Computed properties of Pb6SSe3Te2 (P3m1)

Pb6SSe3Te2 was built from Ge6SSe3Te2 (Cm; itself made from GeTe by substitution) by replacing Ge by Pb.

How was it computed?
Our DFT code relaxed the cell in PBEsol, with our DFT code's soft PAW datasets, plane waves to 420 eV, Gaussian smearing of 0.1 eV. That geometry also served for the hybrid HSE03 (VASP). A copy was also relaxed with the machine-learned potential MACE-MPA-0.

Computing times, on virtual CPUs of a shared Intel Xeon (Granite Rapids) server
Method | k-points | One run
PBEsol (our DFT code) | 6×6×1 | 2.3 min on 1 CPU
r2SCAN (our DFT code) | 6×6×1 | 81 s on 1 CPU
HSE03 (VASP) | 3×3×1 | not given
MACE-MPA-0 | n/a | under 1 s on 1 CPU
One run is the wall time to compute the 12-atom cell from scratch, at fixed geometry with those k-points, plus any analysis of its bands, orbitals and charges, which differs between methods.

Spin-orbit coupling is left out of the properties listed below, though the crystal holds Pb and Te. The formation energy's elemental references include the S8 molecule.

Where are the atoms?
The crystal is trigonal (P3m1). Its primitive cell in extended XYZ format, in Å:
12
Lattice="3.7833 -2.1848 0.0851 3.7833 2.1848 0.0851 -0.4818 0 21.4151" pbc="T T T"
S 2.594 0 1.593
Pb -0.374 0 21.355
Pb 5.08 0 3.239
Pb 2.47 0 7.099
Pb -0.141 0 10.957
Pb 4.826 0 14.528
Pb 2.226 0 17.939
Se 2.343 0 12.716
Se -0.257 0 16.129
Se 4.709 0 19.721
Te -0.008 0 5.082
Te 4.948 0 9.099

What does the calculation predict?
Method | Band gap (eV) | Formation energy (eV/atom) | Volume per atom (Å³) | Bulk modulus (GPa)
PBEsol | 0.31 | −0.477 | 29.52 | 51
HSE03 | 0.66 | n/a | n/a | n/a
MACE-MPA-0 | n/a | −0.512 | 31.38 | 42

In PBEsol the gap is nearly direct; the valence edge is mainly Te p, Se p and Pb s; the conduction edge is mainly Pb p.

What is known of its stability?
The polar vibrations of monochalcogenides of Ge, Sn or Pb are sensitive to the pseudopotential, the basis and, with a narrow gap or none, the k-mesh. Under one functional, two programs can differ on them by tens of cm⁻¹, and even on whether the cell is stable, so a difference between methods needn't come from the functional. At 0 K, PBEsol finds no imaginary vibration at the zone centre, though r2SCAN in our DFT code finds a vibration that is very soft or unstable.